Pd2Ni3 (Immm)

The starting structure is that of Ni (Fm-3m), with 2/5 of the Ni replaced by Pd in one ordered arrangement.

Method
GPAW relaxed the cell in PBEsol, with GPAW's PBE PAW data sets, plane waves to 600 eV, Gaussian smearing of 0.1 eV. A copy was also relaxed with the machine-learned potential PET-OMat-S.

Computing times, on virtual CPUs of a shared server
Method | k-points | One run
PBEsol (GPAW) | 13×13×13 | 18 min on 8 CPUs
PET-OMat-S | n/a | under 1 s on 1 CPU
One run is the wall time to compute the 5-atom cell from scratch, at fixed geometry with those k-points, plus any analysis of its bands, orbitals and charges, which differs between methods.

The density of states is a broadened average over interpolated bands, and can be 20% or more from the value at the Fermi level itself. The spins were started parallel, and another order may lie lower.

Structure
The crystal is orthorhombic (Immm). Its primitive cell in extended XYZ format, in Å:
5
Lattice="-2.6283 0 0 0 3.5114 0 1.3141 -1.7557 -6.6395" pbc="T T T"
Ni 0 0 0
Ni 0 0 -5.449
Ni -1.314 1.756 -1.19
Pd -1.314 1.756 -4.102
Pd 0 0 -2.538

Properties
Property | Method and value
Formation energy (eV/atom) | PBEsol gives 0.050, PET-OMat-S gives 0.034
Spin moment per atom (μB) | PBEsol gives 0.55
Volume per atom (Å³) | PBEsol gives 12.26, PET-OMat-S gives 12.74
Bulk modulus (GPa) | PET-OMat-S gives 181
Density of states at E_F (states/eV per atom) | PBEsol gives 1.59

It has no band gap in PBEsol, and the states at the Fermi level are mainly Ni d and Pd d.

Stability
At 0 K, PET-OMat-S finds no imaginary vibration in a supercell of 40 atoms. In PBEsol it is unstable against its elements.